Relaxed structures: CaLa2CrO6

In CaLa2CrO6, one O atom in 18 was replaced by N, F or Cl. All runs used one cell of 30 atoms, in which the atoms and the lattice relaxed.

N substituting for O in CaLa2CrO6 (R-3), 1 in 18, spin-polarized, relaxed in r2SCAN:
30
Lattice="-2.9613 -5.1127 0.1322 2.8275 -5.0358 0.0684 -0.148 -0.2683 13.5814" pbc="T T T"
Ca 2.816 -5.041 0.115
La -0.073 -3.353 1.099
O 0.397 -8.206 1.222
O 0.883 -5.508 1.184
O -1.643 -6.521 1.335
Cr -0.061 -6.763 2.385
O 1.544 -7.087 3.329
O -0.545 -5.333 3.488
O -1.041 -8.025 3.585
La -2.916 -5.153 3.767
Ca -0.014 -3.41 4.574
La -0.09 -6.86 5.641
O 0.482 -1.462 5.627
O 1.292 -4.824 5.75
O -1.801 -3.794 5.836
Cr 2.557 -5.388 7.038
N 1.613 -6.426 7.85
O -1.58 -5.613 8.037
La -0.221 -3.724 8.068
O -0.783 -8.937 8.177
Ca -0.305 -7.021 9.224
O 0.324 -5.042 10.193
O -1.71 -3.287 10.301
O 0.835 -2.318 10.294
La -0.25 -10.298 10.425
Cr -0.19 -3.613 11.369
O -1.292 -4.913 12.441
O 1.381 -3.975 12.382
O -0.679 -2.224 12.539
La -0.257 -7.036 12.734

N substituting for O in CaLa2CrO6 (R-3), 1 in 18, spin-polarized, relaxed in PBEsol:
30
Lattice="-2.9355 -5.0823 0.1053 2.8203 -5.0157 0.067 -0.0893 -0.2329 13.4207" pbc="T T T"
Ca 2.81 -5.018 0.101
La -0.06 -3.313 1.055
O 0.417 -8.156 1.158
O 0.88 -5.487 1.162
O -1.645 -6.443 1.353
Cr -0.025 -6.72 2.32
O 1.612 -7.047 3.284
O -0.938 -7.968 3.509
O -0.48 -5.288 3.478
La -2.822 -5.143 3.659
Ca 0.066 -3.373 4.515
La 0.019 -6.799 5.511
O 1.41 -4.788 5.611
O 0.576 -1.418 5.573
O -1.66 -3.725 5.844
Cr 2.573 -5.342 6.946
N 1.585 -6.387 7.712
O -0.791 -8.888 8.049
O -1.618 -5.55 8.002
La -0.248 -3.675 7.986
Ca -0.302 -6.978 9.082
La 2.691 -5.146 10.144
O 0.333 -5.033 10.053
O 0.796 -2.329 10.14
O -1.738 -3.244 10.194
Cr -0.158 -3.591 11.229
O 1.444 -3.921 12.228
O -1.193 -4.848 12.295
O -0.628 -2.169 12.413
La -0.172 -6.992 12.541

F substituting for O in CaLa2CrO6 (R-3), 1 in 18, spin-polarized, relaxed in r2SCAN:
30
Lattice="-2.9057 -5.0937 0.0798 2.8038 -5.0347 0.0999 0.0539 -0.2478 13.882" pbc="T T T"
Ca 2.79 -5.023 0.113
O 0.337 -8.143 1.149
La -0.088 -3.272 1.121
O 0.926 -5.423 1.359
O -1.724 -6.319 1.535
Cr -0.06 -6.721 2.434
O 1.591 -7.15 3.354
La -2.888 -5.159 3.438
O -0.993 -7.994 3.62
O -0.481 -5.282 3.747
Ca 0.019 -3.321 4.702
O 0.312 -1.272 5.584
La -0.062 -6.601 5.69
O -1.832 -3.762 6.069
O 1.202 -4.522 6.227
Cr -2.731 -5.027 6.894
O -1.101 -5.797 7.753
F 1.756 -6.699 8.072
La 0.087 -3.816 8.332
O -0.4 -9.241 8.575
Ca -0.086 -7.089 9.356
O 0.383 -5.13 10.337
O 0.916 -2.399 10.405
La 2.811 -5.236 10.674
O -1.685 -3.222 10.738
Cr -0.022 -3.653 11.624
O 1.642 -4.041 12.542
O -0.994 -4.928 12.736
La 0.022 -7.088 12.919
O -0.392 -2.19 12.884

F substituting for O in CaLa2CrO6 (R-3), 1 in 18, spin-polarized, relaxed in PBEsol:
30
Lattice="-2.8857 -5.0607 0.0906 2.7813 -5.0002 0.1172 0.07 -0.2873 13.7534" pbc="T T T"
Ca 2.764 -4.991 0.133
La -0.084 -3.262 1.124
O 0.321 -8.084 1.155
O 0.907 -5.406 1.347
O -1.723 -6.291 1.536
Cr -0.058 -6.703 2.428
O 1.593 -7.143 3.326
La 0.029 -0.105 3.351
O -0.981 -7.971 3.596
O -0.456 -5.289 3.708
Ca 0.021 -3.338 4.666
O 0.36 -1.297 5.496
La -0.065 -6.604 5.659
O -1.81 -3.754 6.018
O 1.193 -4.545 6.178
Cr -2.707 -5.039 6.857
O -1.086 -5.778 7.709
F 1.781 -6.648 8.022
La 0.099 -3.798 8.246
O -0.402 -9.162 8.541
Ca -0.077 -7.044 9.297
O 0.378 -5.08 10.253
O 0.918 -2.383 10.332
La 2.799 -5.195 10.585
O 1.107 -8.194 10.789
Cr -0.016 -3.642 11.529
O 1.642 -4.047 12.445
O -0.982 -4.929 12.625
La 0.024 -7.069 12.83
O -0.369 -2.229 12.787

Cl substituting for O in CaLa2CrO6 (R-3), 1 in 18, spin-polarized, relaxed in r2SCAN:
30
Lattice="-2.9519 -5.1804 0.1438 2.7983 -5.0907 0.1327 -0.0197 -0.378 14.0329" pbc="T T T"
Ca 2.755 -5.113 0.177
La -0.126 -3.334 1.186
O 0.292 -8.298 1.268
O 0.855 -5.54 1.387
O -1.783 -6.462 1.612
Cr -0.104 -6.82 2.503
O 1.55 -7.214 3.44
La -2.933 -5.242 3.53
O -1.041 -8.096 3.717
O -0.52 -5.328 3.768
Ca 0.004 -3.356 4.766
O 0.365 -1.236 5.525
La -0.122 -6.714 5.693
O -1.878 -3.842 6.051
O 1.22 -4.575 6.263
Cr -2.732 -5.086 6.939
O -1.107 -5.952 7.789
Cl 1.776 -6.82 8.175
La 0.156 -4.18 8.459
O -0.358 -9.392 8.716
Ca -0.319 -7.324 9.661
O 0.286 -5.306 10.522
O 0.784 -2.55 10.66
La 2.731 -5.371 10.922
O 0.917 -8.472 11.163
Cr -0.163 -3.83 11.838
O 1.512 -4.251 12.762
O -1.158 -5.179 12.912
O -0.525 -2.409 13.142
La -0.126 -7.345 13.211

Cl substituting for O in CaLa2CrO6 (R-3), 1 in 18, spin-polarized, relaxed in PBEsol:
30
Lattice="-2.937 -5.1475 0.1582 2.7737 -5.0521 0.1528 -0.0055 -0.4266 13.8859" pbc="T T T"
Ca 2.727 -5.069 0.197
La -0.121 -3.316 1.187
O 0.279 -8.233 1.278
O 0.837 -5.507 1.378
O -1.785 -6.429 1.61
Cr -0.107 -6.797 2.503
O 1.55 -7.196 3.421
La -2.908 -5.247 3.53
O -1.037 -8.076 3.695
O -0.506 -5.336 3.741
Ca 0.008 -3.374 4.724
O 0.399 -1.276 5.457
La -0.116 -6.717 5.661
O -1.861 -3.849 5.989
O 1.216 -4.594 6.206
Cr -2.706 -5.101 6.897
O -1.097 -5.944 7.743
Cl 1.765 -6.782 8.11
La 0.167 -4.163 8.369
O -0.364 -9.343 8.688
Ca -0.319 -7.282 9.593
O 0.284 -5.268 10.428
O 0.775 -2.548 10.556
La 2.71 -5.338 10.818
O 0.902 -8.418 11.095
Cr -0.166 -3.827 11.727
O 1.507 -4.248 12.648
O -1.152 -5.179 12.783
O -0.509 -2.445 13.017
La -0.129 -7.326 13.115
